Relaxed structures: NbMo3

In NbMo3, one Nb atom in 8 was replaced by Ti, Sn or Hf. All runs used one cell of 32 atoms, in which the atoms and the lattice relaxed.

NbMo3 (P4/mmm), relaxed in r2SCAN:
{"group": "P4/mmm", "cell": {"a": 4.504, "c": 3.184}, "sites": [["Mo", "1c", 0.5, 0.5, 0], ["Mo", "2e", 0, 0.5, 0.5], ["Nb", "1a", 0, 0, 0]]}

NbMo3 (P4/mmm), relaxed in HSE06:
{"group": "P4/mmm", "cell": {"a": 4.481, "c": 3.169}, "sites": [["Mo", "1c", 0.5, 0.5, 0], ["Mo", "2e", 0, 0.5, 0.5], ["Nb", "1a", 0, 0, 0]]}

NbMo3 (P4/mmm), relaxed in HISS:
{"group": "P4/mmm", "cell": {"a": 4.474, "c": 3.164}, "sites": [["Mo", "1c", 0.5, 0.5, 0], ["Mo", "2e", 0, 0.5, 0.5], ["Nb", "1a", 0, 0, 0]]}

Ti substituting for Nb in NbMo3 (P4/mmm), 1 in 8, relaxed in r2SCAN:
{"group": "I4/mmm", "cell": {"a": 8.996, "c": 12.718}, "sites": [["Mo", "8f", 0.25, 0.25, 0.25], ["Mo", "8h", 0.2487, 0.2487, 0], ["Mo", "16n", 0, 0.2498, 0.375], ["Mo", "16n", 0, 0.2498, 0.1247], ["Nb", "2b", 0, 0, 0.5], ["Nb", "4c", 0, 0.5, 0], ["Nb", "4d", 0, 0.5, 0.25], ["Nb", "4e", 0, 0, 0.2488], ["Ti", "2a", 0, 0, 0]]}

Ti substituting for Nb in NbMo3 (P4/mmm), 1 in 8, relaxed in PBEsol:
{"group": "I4/mmm", "cell": {"a": 8.933, "c": 12.62}, "sites": [["Mo", "8f", 0.25, 0.25, 0.25], ["Mo", "8h", 0.2488, 0.2488, 0], ["Mo", "16n", 0, 0.2497, 0.1247], ["Mo", "16n", 0, 0.2498, 0.375], ["Nb", "2b", 0, 0, 0.5], ["Nb", "4c", 0, 0.5, 0], ["Nb", "4d", 0, 0.5, 0.25], ["Nb", "4e", 0, 0, 0.2488], ["Ti", "2a", 0, 0, 0]]}

Ti substituting for Nb in NbMo3 (P4/mmm), 1 in 8, relaxed in HSE06:
{"group": "I4/mmm", "cell": {"a": 8.951, "c": 12.656}, "sites": [["Mo", "8f", 0.25, 0.25, 0.25], ["Mo", "8h", 0.2487, 0.2487, 0], ["Mo", "16n", 0, 0.2498, 0.375], ["Mo", "16n", 0, 0.2499, 0.1248], ["Nb", "2b", 0, 0, 0.5], ["Nb", "4c", 0, 0.5, 0], ["Nb", "4d", 0, 0.5, 0.25], ["Nb", "4e", 0, 0, 0.2487], ["Ti", "2a", 0, 0, 0]]}

Sn substituting for Nb in NbMo3 (P4/mmm), 1 in 8, relaxed in r2SCAN:
{"group": "I4/mmm", "cell": {"a": 9.024, "c": 12.749}, "sites": [["Mo", "8f", 0.25, 0.25, 0.25], ["Mo", "8h", 0.2488, 0.2488, 0], ["Mo", "16n", 0, 0.2492, 0.375], ["Mo", "16n", 0, 0.2547, 0.1269], ["Nb", "2b", 0, 0, 0.5], ["Nb", "4c", 0, 0.5, 0], ["Nb", "4d", 0, 0.5, 0.25], ["Nb", "4e", 0, 0, 0.2478], ["Sn", "2a", 0, 0, 0]]}

Sn substituting for Nb in NbMo3 (P4/mmm), 1 in 8, relaxed in PBEsol:
{"group": "I4/mmm", "cell": {"a": 8.961, "c": 12.655}, "sites": [["Mo", "8f", 0.25, 0.25, 0.25], ["Mo", "8h", 0.2492, 0.2492, 0], ["Mo", "16n", 0, 0.2492, 0.375], ["Mo", "16n", 0, 0.2549, 0.1269], ["Nb", "2b", 0, 0, 0.5], ["Nb", "4c", 0, 0.5, 0], ["Nb", "4d", 0, 0.5, 0.25], ["Nb", "4e", 0, 0, 0.2479], ["Sn", "2a", 0, 0, 0]]}

Sn substituting for Nb in NbMo3 (P4/mmm), 1 in 8, relaxed in HSE06:
{"group": "I4/mmm", "cell": {"a": 8.979, "c": 12.688}, "sites": [["Mo", "8f", 0.25, 0.25, 0.25], ["Mo", "8h", 0.2486, 0.2486, 0], ["Mo", "16n", 0, 0.2491, 0.375], ["Mo", "16n", 0, 0.2548, 0.1269], ["Nb", "2b", 0, 0, 0.5], ["Nb", "4c", 0, 0.5, 0], ["Nb", "4d", 0, 0.5, 0.25], ["Nb", "4e", 0, 0, 0.2478], ["Sn", "2a", 0, 0, 0]]}

Hf substituting for Nb in NbMo3 (P4/mmm), 1 in 8, relaxed in r2SCAN:
{"group": "I4/mmm", "cell": {"a": 9.021, "c": 12.755}, "sites": [["Hf", "2a", 0, 0, 0], ["Mo", "8f", 0.25, 0.25, 0.25], ["Mo", "8h", 0.25, 0.25, 0.5], ["Mo", "16n", 0, 0.2494, 0.3753], ["Mo", "16n", 0, 0.2526, 0.1263], ["Nb", "2b", 0, 0, 0.5], ["Nb", "4c", 0, 0.5, 0], ["Nb", "4d", 0, 0.5, 0.25], ["Nb", "4e", 0, 0, 0.2499]]}

Hf substituting for Nb in NbMo3 (P4/mmm), 1 in 8, relaxed in PBEsol:
{"group": "I4/mmm", "cell": {"a": 8.958, "c": 12.657}, "sites": [["Hf", "2a", 0, 0, 0], ["Mo", "8f", 0.25, 0.25, 0.25], ["Mo", "8h", 0.2499, 0.2499, 0.5], ["Mo", "16n", 0, 0.2494, 0.3753], ["Mo", "16n", 0, 0.2524, 0.1262], ["Nb", "2b", 0, 0, 0.5], ["Nb", "4c", 0, 0.5, 0], ["Nb", "4d", 0, 0.5, 0.25], ["Nb", "4e", 0, 0, 0.25]]}

Hf substituting for Nb in NbMo3 (P4/mmm), 1 in 8, relaxed in HSE06:
{"group": "I4/mmm", "cell": {"a": 8.977, "c": 12.695}, "sites": [["Hf", "2a", 0, 0, 0], ["Mo", "8f", 0.25, 0.25, 0.25], ["Mo", "8h", 0.2499, 0.2499, 0.5], ["Mo", "16n", 0, 0.2493, 0.3754], ["Mo", "16n", 0, 0.2529, 0.1264], ["Nb", "2b", 0, 0, 0.5], ["Nb", "4c", 0, 0.5, 0], ["Nb", "4d", 0, 0.5, 0.25], ["Nb", "4e", 0, 0, 0.2499]]}

Hf substituting for Nb in NbMo3 (P4/mmm), 1 in 8, relaxed in HISS:
{"group": "I4/mmm", "cell": {"a": 8.962, "c": 12.675}, "sites": [["Hf", "2a", 0, 0, 0], ["Mo", "8f", 0.25, 0.25, 0.25], ["Mo", "8h", 0.2499, 0.2499, 0.5], ["Mo", "16n", 0, 0.2492, 0.3754], ["Mo", "16n", 0, 0.253, 0.1265], ["Nb", "2b", 0, 0, 0.5], ["Nb", "4c", 0, 0.5, 0], ["Nb", "4d", 0, 0.5, 0.25], ["Nb", "4e", 0, 0, 0.2499]]}
